Relaxed structures: SiC

One point defect at a time was put into SiC: C vacancy; Si vacancy; C interstitial. The perfect cell has 54 atoms. Its lattice was held, and the atoms relaxed.

A neutral Si vacancy in SiC (F-43m), 54-atom cell, relaxed in LDA (GPAW):
{"group": "F-43m", "cell": {"a": 13.006}, "sites": [["C", "4a", 0, 0, 0], ["C", "16e", 0.1589, 0.1589, 0.6589], ["C", "16e", 0.1667, 0.1667, 0.3333], ["C", "24f", 0, 0, 0.3333], ["C", "48h", 0.0003, 0.1665, 0.1665], ["Si", "16e", 0.0833, 0.0833, 0.0833], ["Si", "16e", 0.0834, 0.0834, 0.4166], ["Si", "24g", 0.0832, 0.25, 0.25], ["Si", "48h", 0.084, 0.084, 0.7514]]}

A neutral C interstitial in SiC (F-43m), 54-atom cell, spin-polarized, relaxed in LDA (GPAW):
{"group": "I-4m2", "cell": {"a": 9.196, "c": 13.006}, "sites": [["C", "4e", 0, 0, 0.1663], ["C", "4e", 0, 0, 0.4494], ["C", "8g", 0.1668, 0.1668, 0], ["C", "8i", 0, 0.3308, 0.5012], ["C", "8i", 0, 0.3337, 0.8337], ["C", "8i", 0, 0.335, 0.165], ["C", "16j", 0.1686, 0.1713, 0.3294], ["Si", "2c", 0, 0.5, 0.25], ["Si", "4f", 0, 0.5, 0.5831], ["Si", "8h", 0.1659, 0.3341, 0.75], ["Si", "8i", 0, 0.1668, 0.9169], ["Si", "8i", 0, 0.1684, 0.2477], ["Si", "8i", 0, 0.1829, 0.5988], ["Si", "16j", 0.1668, 0.3327, 0.4172]]}
